Crystal record: RbH2I (Pmmn)

RbH2I was built from NaH2I (P21/m) by replacing Na by Rb.

The geometry is from rev-vdW-DF2 (Quantum ESPRESSO, 45 Ry cutoff) under symmetry constraints. Single-point runs followed with the hybrid HSE06+D3(BJ) (VASP).

Computing times, on virtual CPUs of a shared AMD EPYC server
Method | k-points | One run
rev-vdW-DF2 (Quantum ESPRESSO) | 5×5×2 | 3.1 min on 4 CPUs
r2SCAN+D3(BJ) (VASP) | 5×5×2 | not given
SCAN+rVV10 (VASP) | 5×5×2 | not given
HSE06+D3(BJ) (VASP) | 3×3×1 | not given
DSH (VASP) | 3×3×1 | not given
HSE06+BSE (VASP) | 4×4×2 | not given
One run is the wall time to compute the 8-atom cell from scratch, at fixed geometry with those k-points, plus any analysis of its bands, orbitals and charges, which differs between methods. One run of DSH (VASP) leaves out the run for its permittivity. The time of a method with +BSE in its name includes its semilocal bands and screening, but not the run whose gap it borrows.

An atom moved by 0.9 Å as the cell relaxed, so its bonds may not be those that it was built with. The cell's proportions changed by 71% as it relaxed. A machine-learned potential finds that this structure, once disturbed, distorts and gains at least 6 meV per atom. Relaxed with rev-vdW-DF2 (VASP) in place of rev-vdW-DF2 (Quantum ESPRESSO), this cell has proportions that differ by 5%, so its geometry is uncertain. Spin-orbit coupling is left out of the properties listed below, though the crystal holds I. The formation energy's elemental references include the I2 molecule.

Band gap (eV): rev-vdW-DF2 gives 4.33, HSE06+D3(BJ) gives 5.47
Formation energy (eV/atom): rev-vdW-DF2 gives −0.852
Volume per atom (Å³): rev-vdW-DF2 gives 28.76
Highest TO phonon at Γ (cm⁻¹): rev-vdW-DF2 gives 4268

In rev-vdW-DF2 the gap is nearly direct; the valence edge is mainly I p. In VASP, rev-vdW-DF2 gives a volume per atom of 27.78 Å³. The hybrid DSH in the program VASP disagrees on the band gap, giving 7.31 eV. LDA in the program VASP has no result, as it relaxes the crystal to another structure. LDA in the program GPAW has no result, as it relaxes the crystal to another structure. Excitons were added by the Bethe-Salpeter equation (HSE06+BSE, in VASP), on PBEsol bands moved rigidly to the gap of HSE06+D3(BJ). The equation's k-mesh and limited bands can put its refractive index 5% off, or 10% near the absorption edge. HSE06's gap is often 1 to 3 eV too narrow in a wide-gap crystal, and about 1 eV in a thin film, which puts the excitons too low by as much, and an index up to 15% too high. In HSE06+BSE, the mean refractive index at 589 nm is 1.86.

At 0 K, rev-vdW-DF2 finds it unstable, with imaginary vibration at the zone centre (down to 198i cm⁻¹).

The crystal is orthorhombic (Pmmn). Its primitive cell in extended XYZ format, in Å:
8
Lattice="4.9615 0 -1.0059 0 5.3263 0 -3.2662 0 9.3677" pbc="T T T"
H 1.295 0.948 0.019
H 0.4 4.378 8.343
H 0.4 3.611 8.343
H 1.295 1.715 0.019
Rb -0.765 1.332 2.598
Rb 2.46 3.995 5.764
I -0.044 1.332 6.151
I 1.74 3.995 2.211